Computed properties of HfScZnGa (F-43m)

HfScZnGa was built from HfTiZnGa (I-4m2) by replacing Ti by Sc.

The geometry is from r2SCAN (our DFT code, 500 eV cutoff) under symmetry constraints. Single-point runs followed with RPA@r2SCAN (VASP). Values from the hybrid HSE06 (our DFT code) and PBEsol (our DFT code) follow a separate relaxation.

Computing times, on virtual CPUs of a shared AMD EPYC server
Method | k-points | One run
r2SCAN (our DFT code) | 12×12×12 | 57 s on 1 CPU
PBEsol (our DFT code) | 12×12×12 | 26 s on 1 CPU
r2SCAN+SOC (our DFT code) | 12×12×12 | 2.7 min on 6 CPUs
MS-B86bl (VASP) | 12×12×12 | not given
HSE06 (our DFT code) | 10×10×10 | 44 s on 8 CPUs
RPA@r2SCAN (VASP) | n/a | not given
One run is the wall time to compute the 4-atom cell from scratch, at fixed geometry with those k-points, plus any analysis of its bands, orbitals and charges, which differs between methods. The RPA's time for a cell covers about twenty starts of its program, on the primitive cell and several k-meshes, which count as one run.

The cell's proportions changed by 33% as it relaxed. The RPA's numerical error is about 5 meV per atom in a crystal with a clear gap and 15 in one without, or at times three times that, so it doesn't resolve smaller differences. The Fermi velocity is from interpolated bands, which at times puts it 10 to 20% too low. HSE06 tends to make a metal's bands too wide and its moments too large, so a GGA is often nearer to measurement. The density of states is a broadened average over interpolated bands, and can be 20% or more from the value at the Fermi level itself.

The crystal is cubic (F-43m). Its primitive cell in POSCAR format:
HfScZnGa
1.0
-2.3357 2.3357 3.3031
2.3357 -2.3357 3.3031
2.3357 2.3357 -3.3031
Sc Zn Ga Hf
1 1 1 1
Direct
0.5 0.5 0
0.25 0.75 0.5
0.75 0.25 0.5
0 0 0

Property | r2SCAN | HSE06 | PBEsol | RPA@r2SCAN
Formation energy (eV/atom) | −0.420 | −0.395 | −0.412 | −0.372
Volume per atom (Å³) | 18.02 | 18.27 | 17.61 | n/a
Bulk modulus (GPa) | n/a | n/a | 105 | n/a
Density of states at E_F (states/eV per atom) | 0.42 | 0.35 | 0.44 | n/a
Shear modulus (GPa) | n/a | n/a | 40 | n/a
Highest phonon at Γ (cm⁻¹) | 236 | 233 | 235 | n/a
Mean Fermi velocity (10⁵ m/s) | 3.4 | 4.0 | 3.2 | n/a

It has no band gap in r2SCAN, and the states at the Fermi level are mainly Hf d and Sc d. It has none in HSE06 either.

At 0 K, r2SCAN finds no imaginary vibration at the zone centre.